Relaxed structures: Ba3AlSb2O9

In Ba3AlSb2O9, one O atom in 18 (next to 2 Sb) was replaced by C, N or S. All runs used one cell of 30 atoms, in which the atoms and the lattice relaxed.

Ba3AlSb2O9 (P-3m1), relaxed in r2SCAN:
{"group": "P-3m1", "cell": {"a": 5.75, "c": 7.064}, "sites": [["Al", "1b", 0, 0, 0.5], ["Ba", "1a", 0, 0, 0], ["Ba", "2d", "1/3", "2/3", 0.3348], ["O", "3e", 0, 0.5, 0], ["O", "6i", 0.1626, 0.3252, 0.6612], ["Sb", "2d", "1/3", "2/3", 0.8193]]}

Ba3AlSb2O9 (P-3m1), relaxed in PBEsol:
{"group": "P-3m1", "cell": {"a": 5.732, "c": 7.043}, "sites": [["Al", "1b", 0, 0, 0.5], ["Ba", "1a", 0, 0, 0], ["Ba", "2d", "1/3", "2/3", 0.665], ["O", "3e", 0, 0.5, 0], ["O", "6i", 0.162, 0.3241, 0.3391], ["Sb", "2d", "1/3", "2/3", 0.1809]]}

Ba3AlSb2O9 (P-3m1), relaxed in HSE06:
{"group": "P-3m1", "cell": {"a": 5.737, "c": 7.049}, "sites": [["Al", "1b", 0, 0, 0.5], ["Ba", "1a", 0, 0, 0], ["Ba", "2d", "1/3", "2/3", 0.6648], ["O", "3e", 0, 0.5, 0], ["O", "6i", 0.1632, 0.3263, 0.3383], ["Sb", "2d", "1/3", "2/3", 0.1803]]}

C substituting for O (next to 2 Sb) in Ba3AlSb2O9 (P-3m1), 1 in 18, relaxed in r2SCAN:
{"group": "C2/m", "cell": {"a": 9.946, "b": 5.713, "c": 14.073, "beta": 90.23}, "sites": [["Al", "4i", 0.0027, 0, 0.7521], ["Ba", "2a", 0, 0, 0], ["Ba", "2c", 0, 0, 0.5], ["Ba", "4i", 0.1668, 0.5, 0.6702], ["Ba", "4i", 0.1677, 0.5, 0.1663], ["C", "2b", 0, 0.5, 0], ["O", "2d", 0, 0.5, 0.5], ["O", "4e", 0.25, 0.25, 0], ["O", "4f", 0.25, 0.25, 0.5], ["O", "4i", 0.1629, 0, 0.6633], ["O", "4i", 0.1701, 0, 0.1666], ["O", "8j", 0.0831, 0.2445, 0.3328], ["O", "8j", 0.0847, 0.2418, 0.8256], ["Sb", "4i", 0.1607, 0.5, 0.9135], ["Sb", "4i", 0.1669, 0.5, 0.4104]]}

C substituting for O (next to 2 Sb) in Ba3AlSb2O9 (P-3m1), 1 in 18, relaxed in PBEsol:
{"group": "C2/m", "cell": {"a": 9.909, "b": 5.702, "c": 14.054, "beta": 90.15}, "sites": [["Al", "4i", 0.0018, 0, 0.7513], ["Ba", "2a", 0, 0, 0], ["Ba", "2c", 0, 0, 0.5], ["Ba", "4i", 0.1667, 0.5, 0.6696], ["Ba", "4i", 0.1677, 0.5, 0.1668], ["C", "2b", 0, 0.5, 0], ["O", "2d", 0, 0.5, 0.5], ["O", "4e", 0.25, 0.25, 0], ["O", "4f", 0.25, 0.25, 0.5], ["O", "4i", 0.1612, 0, 0.6641], ["O", "4i", 0.1674, 0, 0.1671], ["O", "8j", 0.0829, 0.2431, 0.3318], ["O", "8j", 0.0854, 0.2416, 0.8257], ["Sb", "4i", 0.1617, 0.5, 0.9121], ["Sb", "4i", 0.1671, 0.5, 0.41]]}

C substituting for O (next to 2 Sb) in Ba3AlSb2O9 (P-3m1), 1 in 18, relaxed in HSE06:
{"group": "C2/m", "cell": {"a": 9.918, "b": 5.692, "c": 14.009, "beta": 90.24}, "sites": [["Al", "4i", 0.0033, 0, 0.7527], ["Ba", "2a", 0, 0, 0], ["Ba", "2c", 0, 0, 0.5], ["Ba", "4i", 0.1669, 0.5, 0.6714], ["Ba", "4i", 0.1676, 0.5, 0.1654], ["C", "2b", 0, 0.5, 0], ["O", "2d", 0, 0.5, 0.5], ["O", "4e", 0.25, 0.25, 0], ["O", "4f", 0.25, 0.25, 0.5], ["O", "4i", 0.1635, 0, 0.6624], ["O", "4i", 0.1725, 0, 0.166], ["O", "8j", 0.0835, 0.2453, 0.3337], ["O", "8j", 0.0845, 0.2422, 0.8254], ["Sb", "4i", 0.1596, 0.5, 0.9147], ["Sb", "4i", 0.1669, 0.5, 0.4107]]}

N substituting for O (next to 2 Sb) in Ba3AlSb2O9 (P-3m1), 1 in 18, relaxed in r2SCAN:
{"group": "C2/m", "cell": {"a": 9.911, "b": 5.727, "c": 14.041, "beta": 90.11}, "sites": [["Al", "4i", 0.0004, 0, 0.7524], ["Ba", "2a", 0, 0, 0], ["Ba", "2c", 0, 0, 0.5], ["Ba", "4i", 0.1662, 0.5, 0.33], ["Ba", "4i", 0.1679, 0.5, 0.8343], ["N", "2b", 0, 0.5, 0], ["O", "2d", 0, 0.5, 0.5], ["O", "4e", 0.25, 0.25, 0], ["O", "4f", 0.25, 0.25, 0.5], ["O", "4i", 0.1617, 0, 0.3332], ["O", "4i", 0.1688, 0, 0.8331], ["O", "8j", 0.0824, 0.2438, 0.1707], ["O", "8j", 0.083, 0.2443, 0.6689], ["Sb", "4i", 0.1598, 0.5, 0.0858], ["Sb", "4i", 0.1673, 0.5, 0.5903]]}

N substituting for O (next to 2 Sb) in Ba3AlSb2O9 (P-3m1), 1 in 18, relaxed in PBEsol:
{"group": "C2/m", "cell": {"a": 9.88, "b": 5.712, "c": 14.003, "beta": 90.14}, "sites": [["Al", "4i", 0.0008, 0, 0.7521], ["Ba", "2a", 0, 0, 0], ["Ba", "2c", 0, 0, 0.5], ["Ba", "4i", 0.1661, 0.5, 0.3299], ["Ba", "4i", 0.1678, 0.5, 0.8345], ["N", "2b", 0, 0.5, 0], ["O", "2d", 0, 0.5, 0.5], ["O", "4e", 0.25, 0.25, 0], ["O", "4f", 0.25, 0.25, 0.5], ["O", "4i", 0.1605, 0, 0.3332], ["O", "4i", 0.1676, 0, 0.8327], ["O", "8j", 0.0826, 0.2432, 0.1711], ["O", "8j", 0.0829, 0.2434, 0.6692], ["Sb", "4i", 0.16, 0.5, 0.0862], ["Sb", "4i", 0.1675, 0.5, 0.5905]]}

N substituting for O (next to 2 Sb) in Ba3AlSb2O9 (P-3m1), 1 in 18, relaxed in HSE06:
{"group": "C2/m", "cell": {"a": 9.888, "b": 5.711, "c": 14.005, "beta": 90.07}, "sites": [["Al", "4i", 0, 0, 0.7523], ["Ba", "2a", 0, 0, 0], ["Ba", "2c", 0, 0, 0.5], ["Ba", "4i", 0.1664, 0.5, 0.3296], ["Ba", "4i", 0.1677, 0.5, 0.8344], ["N", "2b", 0, 0.5, 0], ["O", "2d", 0, 0.5, 0.5], ["O", "4e", 0.25, 0.25, 0], ["O", "4f", 0.25, 0.25, 0.5], ["O", "4i", 0.1622, 0, 0.3333], ["O", "4i", 0.1695, 0, 0.8337], ["O", "8j", 0.0827, 0.2445, 0.1703], ["O", "8j", 0.0832, 0.245, 0.6689], ["Sb", "4i", 0.1598, 0.5, 0.0856], ["Sb", "4i", 0.1672, 0.5, 0.5902]]}

S substituting for O (next to 2 Sb) in Ba3AlSb2O9 (P-3m1), 1 in 18, relaxed in r2SCAN:
{"group": "C2/m", "cell": {"a": 10.162, "b": 5.775, "c": 14.361, "beta": 91.8}, "sites": [["Al", "4i", 0.0138, 0, 0.7459], ["Ba", "2a", 0, 0, 0], ["Ba", "2c", 0, 0, 0.5], ["Ba", "4i", 0.1617, 0.5, 0.1764], ["Ba", "4i", 0.1716, 0.5, 0.6634], ["O", "2d", 0, 0.5, 0.5], ["O", "4e", 0.25, 0.25, 0], ["O", "4f", 0.25, 0.25, 0.5], ["O", "4i", 0.1485, 0, 0.1699], ["O", "4i", 0.1684, 0, 0.6627], ["O", "8j", 0.0771, 0.243, 0.3331], ["O", "8j", 0.0979, 0.2439, 0.821], ["S", "2b", 0, 0.5, 0], ["Sb", "4i", 0.1635, 0.5, 0.4118], ["Sb", "4i", 0.186, 0.5, 0.9014]]}

S substituting for O (next to 2 Sb) in Ba3AlSb2O9 (P-3m1), 1 in 18, relaxed in PBEsol:
{"group": "C2/m", "cell": {"a": 10.109, "b": 5.76, "c": 14.314, "beta": 91.64}, "sites": [["Al", "4i", 0.0126, 0, 0.746], ["Ba", "2a", 0, 0, 0], ["Ba", "2c", 0, 0, 0.5], ["Ba", "4i", 0.1616, 0.5, 0.1764], ["Ba", "4i", 0.1711, 0.5, 0.6632], ["O", "2d", 0, 0.5, 0.5], ["O", "4e", 0.25, 0.25, 0], ["O", "4f", 0.25, 0.25, 0.5], ["O", "4i", 0.1453, 0, 0.1701], ["O", "4i", 0.1667, 0, 0.6626], ["O", "8j", 0.0775, 0.2423, 0.3327], ["O", "8j", 0.0989, 0.244, 0.8207], ["S", "2b", 0, 0.5, 0], ["Sb", "4i", 0.1638, 0.5, 0.4116], ["Sb", "4i", 0.1867, 0.5, 0.901]]}

S substituting for O (next to 2 Sb) in Ba3AlSb2O9 (P-3m1), 1 in 18, relaxed in HSE06:
{"group": "C2/m", "cell": {"a": 10.145, "b": 5.758, "c": 14.333, "beta": 91.93}, "sites": [["Al", "4i", 0.0149, 0, 0.7457], ["Ba", "2a", 0, 0, 0], ["Ba", "2c", 0, 0, 0.5], ["Ba", "4i", 0.1614, 0.5, 0.1767], ["Ba", "4i", 0.1721, 0.5, 0.6635], ["O", "2d", 0, 0.5, 0.5], ["O", "4e", 0.25, 0.25, 0], ["O", "4f", 0.25, 0.25, 0.5], ["O", "4i", 0.149, 0, 0.1691], ["O", "4i", 0.1695, 0, 0.6623], ["O", "8j", 0.0772, 0.2438, 0.3334], ["O", "8j", 0.0988, 0.2445, 0.8209], ["S", "2b", 0, 0.5, 0], ["Sb", "4i", 0.1632, 0.5, 0.412], ["Sb", "4i", 0.1862, 0.5, 0.9015]]}
